Relaxed structures: InSi2TaO8

One point defect at a time was put into InSi2TaO8: O vacancy (2-fold site); Si vacancy (site 2 of 2); O interstitial. The perfect cell has 36 atoms. Its lattice was held, and the atoms relaxed.

A neutral O vacancy (2-fold site) in InSi2TaO8 (I-4m2), 36-atom cell, relaxed in PBE (VASP):
35
Lattice="-6.5959 0 0 0 -6.5959 0 3.2979 3.2979 9.0296" pbc="T T T"
In 0 -6.594 0.002
O -4.46 0.07 0.33
O -2.136 0.07 0.33
O -4.583 -3.318 1.015
O -2.013 -3.318 1.015
Ta 0 -3.298 1.505
Si -3.298 0.034 1.498
O 0 -5.301 2.001
O 0 -1.268 1.966
O -3.298 -1.15 2.629
O -3.298 -5.409 2.662
In -3.298 -3.275 2.959
Si 0 0.002 3.02
O -1.174 -3.265 3.385
O 1.174 -3.265 3.385
O -1.285 -0.013 4.051
O 1.285 -0.013 4.051
Si 0 -3.278 4.533
Ta -3.298 0.005 4.513
O -3.298 -4.592 4.998
O -3.298 -2.01 4.98
O 0 -4.481 5.657
O 0 -2.135 5.737
Si -3.298 -3.296 6.011
In 0 -0.013 6.057
O -2.126 -0.008 6.386
O 2.126 -0.008 6.386
O -2.011 -3.294 7.049
O 2.011 -3.294 7.049
Ta 0 -3.386 7.532
Si -3.298 -0.002 7.535
O 0 1.3 8.02
O -3.298 -1.175 8.677
O -3.298 1.177 8.673
Si 0 -0.17 8.935

A neutral Si vacancy (site 2 of 2) in InSi2TaO8 (I-4m2), 36-atom cell, spin-polarized, relaxed in PBE (VASP):
{"group": "I-4m2", "cell": {"a": 6.596, "c": 18.059}, "sites": [["In", "2b", 0, 0, 0.5], ["In", "4e", 0, 0, 0.1562], ["O", "8i", 0, 0.1935, 0.3885], ["O", "8i", 0, 0.1972, 0.7247], ["O", "8i", 0, 0.2095, 0.0578], ["O", "8i", 0, 0.3194, 0.1874], ["O", "8i", 0, 0.3209, 0.5189], ["O", "8i", 0, 0.3229, 0.8546], ["Si", "2c", 0, 0.5, 0.25], ["Si", "4e", 0, 0, 0.3308], ["Si", "4f", 0, 0.5, 0.5817], ["Ta", "2d", 0, 0.5, 0.75], ["Ta", "4f", 0, 0.5, 0.0861]]}

A neutral O interstitial in InSi2TaO8 (I-4m2), 36-atom cell, relaxed in PBE (VASP):
37
Lattice="-6.5959 0 0 0 -6.5959 0 3.2979 3.2979 9.0296" pbc="T T T"
In -6.556 -6.551 0.032
Si -3.287 -3.278 0.016
O -2.067 -0.318 0.181
O -4.436 -0.067 0.32
O -1.983 -3.034 1
O -4.552 -3.218 1.083
Si -3.185 -0.127 1.338
Ta -0.009 -3.211 1.533
O -2.629 -5.293 1.907
O 0.074 -5.216 2.027
O -0.021 -1.176 2.006
O -3.356 -0.979 2.703
O -3.613 -5.161 2.994
In -3.346 -3.054 3.035
Si -0.023 0.1 3.058
O -1.229 -3.237 3.364
O 1.117 -3.143 3.397
O 1.223 0.04 4.148
O -1.346 0.116 4.054
Si -0.066 -3.209 4.521
Ta -3.329 0.085 4.639
O -3.301 -1.983 4.982
O -3.292 -4.598 5.218
O -0.045 -4.405 5.646
O -0.088 -2.06 5.682
In -0.022 0.042 6.047
Si -3.311 -3.222 6.067
O -2.138 -0.067 6.425
O 2.11 -0.006 6.461
O 1.962 -3.165 7.007
O -2.042 -3.181 7.101
Ta -0.005 -3.294 7.485
Si -3.291 0.018 7.583
O -0.095 1.234 7.913
O 0.045 -1.321 8.097
O -3.199 1.215 8.688
O -3.332 -1.13 8.756
